Relaxed structures: Na2MgC2O6

In Na2MgC2O6, one O atom in 24 was replaced by N, P or Cl. All runs used one cell of 44 atoms, in which the atoms and the lattice relaxed.

Na2MgC2O6 (R-3), relaxed in r2SCAN:
{"group": "R-3", "cell": {"a": 4.929, "c": 16.247}, "sites": [["C", "6c", 0, 0, 0.4097], ["Mg", "3a", 0, 0, 0], ["Na", "6c", 0, 0, 0.1979], ["O", "18f", 0.0433, 0.5924, 0.2557]]}

N substituting for O in Na2MgC2O6 (R-3), 1 in 24, spin-polarized, relaxed in r2SCAN:
44
Lattice="-4.943 2.8659 -5.4388 4.9241 2.8516 -5.4294 0.0029 -5.7082 -5.4293" pbc="T T T"
Na -0.013 0.001 -13.08
O 1.213 -1.745 -12.158
C -2.488 -1.389 -12.11
C 2.458 -1.419 -12.115
O -2.137 -0.15 -12.142
O 0.867 1.941 -12.119
C -0.02 2.873 -12.106
Mg -0.032 -2.817 -10.896
Mg -2.485 1.431 -10.861
Mg 2.446 1.425 -10.858
O -3.343 -3.351 -9.62
N 1.575 -3.434 -9.628
O 4.566 -1.26 -9.576
O -0.375 -1.228 -9.613
C -0.02 0.007 -9.631
O -3.708 0.312 -9.617
O 1.23 0.318 -9.601
O -0.911 0.932 -9.614
O 2.118 3.044 -9.6
O -1.18 4.584 -9.619
Na -2.485 -1.415 -8.657
Na 0.004 2.841 -8.67
Na 2.457 -1.373 -8.598
Na -0.009 -2.83 -7.625
Na -2.451 1.442 -7.626
Na 2.435 1.451 -7.586
O 1.21 -4.571 -6.673
O -2.129 -3.029 -6.702
O 0.894 -0.882 -6.683
O -1.267 -0.339 -6.707
O 3.671 -0.295 -6.677
C -0.03 0.014 -6.69
O -4.583 1.257 -6.716
O 0.279 1.261 -6.747
O -1.591 3.4 -6.707
O 3.36 3.375 -6.693
Mg -4.928 2.869 -5.443
C -0.011 -2.871 -4.184
O -0.911 -1.951 -4.163
C -2.454 1.43 -4.203
C 2.517 1.371 -4.18
O -1.204 1.742 -4.187
O 2.175 0.122 -4.089
Na -0.005 -0.024 -3.215

N substituting for O in Na2MgC2O6 (R-3), 1 in 24, spin-polarized, relaxed in PBE:
44
Lattice="-5.0058 2.8939 -5.5789 4.9865 2.8824 -5.5677 0.0004 -5.7825 -5.5765" pbc="T T T"
Na -0.016 -0.008 -13.371
O 1.237 -1.777 -12.461
C -2.518 -1.421 -12.415
C 2.49 -1.443 -12.425
O -2.176 -0.17 -12.45
O 0.879 1.964 -12.427
C -0.022 2.894 -12.413
Mg -4.995 -2.884 -11.159
Mg -0.027 -2.864 -11.174
Mg -2.517 1.432 -11.146
Mg 2.479 1.434 -11.142
N 1.576 -3.505 -9.883
O -3.402 -3.414 -9.881
O -0.37 -1.247 -9.877
C -0.015 -0.002 -9.897
O -3.76 0.302 -9.885
O 1.243 0.315 -9.868
O -0.917 0.928 -9.883
O 2.146 3.074 -9.863
O -1.217 4.646 -9.869
O 4.622 -1.275 -9.844
Na -2.511 -1.447 -8.936
Na 2.484 -1.402 -8.861
Na 0.006 2.865 -8.931
Na 0 -2.879 -7.785
Na -2.49 1.458 -7.774
Na 2.47 1.463 -7.722
O -2.16 -3.074 -6.875
O 0.904 -0.893 -6.85
O -1.275 -0.347 -6.874
C -0.029 0.009 -6.857
O -4.657 1.261 -6.878
O 0.282 1.267 -6.912
O -1.605 3.442 -6.861
O 3.406 3.421 -6.858
O 1.235 -4.644 -6.837
O 3.724 -0.315 -6.846
C -0.011 -2.908 -4.313
O -0.915 -1.979 -4.294
C -2.496 1.442 -4.323
C 2.536 1.387 -4.29
O -1.24 1.766 -4.309
O 2.216 0.119 -4.203
Na -0.013 -0.022 -3.344

P substituting for O in Na2MgC2O6 (R-3), 1 in 24, spin-polarized, relaxed in r2SCAN:
44
Lattice="-5.1547 2.6849 -5.6469 4.917 2.6784 -5.443 -0.1109 -5.9318 -5.8296" pbc="T T T"
O -0.428 0.804 -15.288
Na -0.173 -0.183 -13.15
O 1.044 -2.208 -12.792
C -2.752 -1.712 -12.56
C 2.189 -1.65 -12.614
O -2.339 -0.493 -12.514
C -0.304 2.689 -12.475
O 3.234 -2.335 -12.341
O -3.978 -1.975 -12.311
O 0.707 1.948 -12.24
Mg -2.711 1.029 -11.211
Mg 2.254 1.023 -11.198
Mg -0.219 5.327 -11.076
O -0.778 -1.564 -10.359
C -0.303 -0.388 -10.164
O 0.969 -0.187 -10.156
O -1.384 3.903 -10.214
O -3.995 -0.105 -9.99
O -1.11 0.596 -9.97
P 1.355 -3.555 -9.79
Na -2.827 -2.133 -9.572
O 2.279 2.414 -9.645
Na -0.004 2.476 -9.04
Na 2.467 -1.271 -8.734
Na -2.702 1.119 -7.897
Na -0.259 -2.982 -7.384
O -2.63 -3.042 -7.341
Na 2.426 1.533 -7.119
O 0.153 1.122 -7.035
O -1.814 3.27 -7.018
O -1.322 -0.538 -6.879
O 3.665 -0.5 -6.903
C -0.106 -0.135 -6.905
O 0.864 -0.985 -6.838
Mg -0.293 2.754 -5.788
O -1.02 -2.561 -4.755
O -3.623 1.708 -4.562
C -2.56 1.012 -4.454
O -1.404 1.555 -4.528
C -0.014 -3.297 -4.449
C 2.547 1.021 -4.254
O 2.072 -0.18 -4.195
Na -0.212 -0.444 -3.813
O 0.089 -1.405 -1.616

P substituting for O in Na2MgC2O6 (R-3), 1 in 24, spin-polarized, relaxed in PBE:
44
Lattice="-5.1888 2.6924 -5.7804 4.9997 2.6666 -5.6266 -0.0674 -6.0351 -6.0489" pbc="T T T"
O -0.357 0.72 -15.796
Na -0.131 -0.274 -13.595
O 1.128 -2.279 -13.177
C 2.294 -1.741 -13.01
C -2.727 -1.797 -12.931
O -2.319 -0.566 -12.884
C -0.256 2.64 -12.852
O 3.335 -2.454 -12.753
O 0.754 1.868 -12.665
Mg 2.344 0.962 -11.577
Mg -2.685 0.972 -11.544
Mg -0.162 5.325 -11.38
O -0.705 -1.665 -10.674
C -0.234 -0.471 -10.512
O 1.046 -0.259 -10.517
O -1.342 3.887 -10.495
O -3.987 -0.173 -10.329
O -1.052 0.518 -10.328
P 1.456 -3.684 -10.139
O 2.326 2.383 -10.013
Na -2.784 -2.187 -9.845
Na 0.059 2.39 -9.362
Na 2.533 -1.337 -9.041
Na -2.707 1.156 -8.042
Na -0.185 -3.067 -7.678
O -2.582 -3.113 -7.551
O -5.08 1.257 -7.416
Na 2.479 1.5 -7.278
O 0.188 1.107 -7.239
O -1.816 3.287 -7.153
O 0.886 -1.025 -7.061
O -1.313 -0.551 -7.081
O 3.726 -0.536 -7.137
C -0.083 -0.161 -7.113
O 1.222 -4.76 -6.932
Mg -0.26 2.757 -5.937
O -1.005 -2.604 -4.878
O -1.374 1.515 -4.679
O -3.606 1.747 -4.67
C 0.011 -3.362 -4.626
C -2.556 1.006 -4.603
C 2.615 0.99 -4.4
O 2.143 -0.224 -4.347
Na -0.19 -0.484 -3.931

Cl substituting for O in Na2MgC2O6 (R-3), 1 in 24, spin-polarized, relaxed in r2SCAN:
44
Lattice="-5.1583 2.7658 -5.6108 4.9349 2.7103 -5.4396 -0.0626 -5.8932 -5.739" pbc="T T T"
Na -0.1 -0.254 -13.175
O 1.176 -2.225 -12.551
O -2.322 -0.366 -12.585
C -2.642 -1.615 -12.527
C 2.31 -1.635 -12.46
C -0.24 2.751 -12.413
O 3.39 -2.307 -12.285
O 0.738 1.946 -12.251
O -3.822 -1.943 -12.171
Mg -0.345 -3.059 -11.428
Mg -2.684 1.085 -11.211
Mg 2.287 1.121 -11.108
O -0.811 -1.316 -10.456
C -0.284 -0.197 -10.134
O 0.991 -0.053 -10.04
O -1.385 4.169 -9.984
O -3.93 0.003 -9.932
O -1.071 0.806 -9.91
O 4.742 -1.762 -9.596
O 2.23 2.542 -9.586
Cl 0.976 -3.381 -9.423
Na -2.733 -1.988 -9.402
Na 2.49 -1.37 -8.769
Na -0.04 2.617 -8.838
Na -2.629 1.185 -7.855
Na 2.425 1.52 -7.28
O -2.564 -3.061 -7.184
Na -0.202 -2.961 -7.133
O -4.956 1.313 -7.133
O -1.702 3.377 -7.082
O 3.705 -0.448 -6.861
O 0.167 1.159 -6.896
O 0.898 -0.944 -6.79
O -1.294 -0.525 -6.843
C -0.079 -0.105 -6.83
Mg -5.098 2.738 -5.584
C 2.687 0.892 -4.669
O -0.962 -2.424 -4.614
O -1.545 1.66 -4.621
C 0.026 -3.212 -4.371
C -2.663 1.111 -4.385
O -3.737 1.807 -4.31
O 2.145 -0.151 -4.235
Na -0.153 -0.147 -3.678
